Monoclinic Sb3Al2AsN2P2 from first principles

Sb3Al2AsN2P2 was modelled from In3Al2N3P2 (Cm; itself made from InN by substitution) by replacing 33.3% of the N by As in an ordered pattern, then replacing In by Sb.

PBEsol: plane-wave DFT (our DFT code), gave the structure
PET-OMAD-S: machine-learned potential, relaxed for itself
SG4: plane-wave DFT (VASP), relaxed for itself

Computing times, on virtual CPUs of a shared AMD EPYC server
Method | k-points | One run
PBEsol (our DFT code) | 9×7×9 | 2.8 min on 1 CPU
SG4 (VASP) | 9×7×9 | not given
HISS+SOC (our DFT code) | 5×4×5 | 4.8 min on 8 CPUs
HSE06 (VASP) | 8×6×8 | not given
PET-OMAD-S | n/a | under 1 s on 1 CPU
One run is the wall time to compute the 10-atom cell from scratch, at fixed geometry with those k-points, plus any analysis of its bands, orbitals and charges, which differs between methods. HSE06 (VASP) takes its exact exchange from every second k-point along each axis.

An atom moved by 1.0 Å as the cell relaxed, so its bonds may not be those that it was built with. The cell's proportions changed by 50% as it relaxed. The formation energy's elemental references include orthorhombic P. SG4 is a GGA for solids, built on the semiclassical atom's expansion to fourth order. The density of states is a broadened average over interpolated bands, and can be 20% or more from the value at the Fermi level itself.

The crystal is monoclinic (Cm). Its primitive cell in extended XYZ format, in Å:
10
Lattice="0 3.5661 0 -1.5607 0 4.4427 11.2582 -1.783 4.9056" pbc="T T T"
As 10.736 0 6.319
N 3.415 1.783 2.55
N 7.868 1.783 7.296
Al 1.639 1.783 2.97
Al 8.226 0 6.519
P 1.054 0 4.323
P 6.735 0 4.685
Sb 9.678 1.783 8.848
Sb 2.744 0 6.236
Sb 5.699 1.783 7.455

Property | PBEsol | PET-OMAD-S | SG4
Formation energy (eV/atom) | −0.009 | −0.015 | 0.024
Volume per atom (Å³) | 20.57 | 20.83 | 19.82
Bulk modulus (GPa) | n/a | 33 | n/a
Density of states at E_F (states/eV per atom) | 0.11 | n/a | 0.11

It has no band gap in PBEsol. It has none in HSE06 either. r2SCAN in the program VASP has no result, as it relaxes the crystal to another structure. The hybrid HSE06 in our DFT code has no result, as it relaxes the crystal to another structure.

At 0 K, PET-OMAD-S finds no imaginary vibration in a supercell of 80 atoms.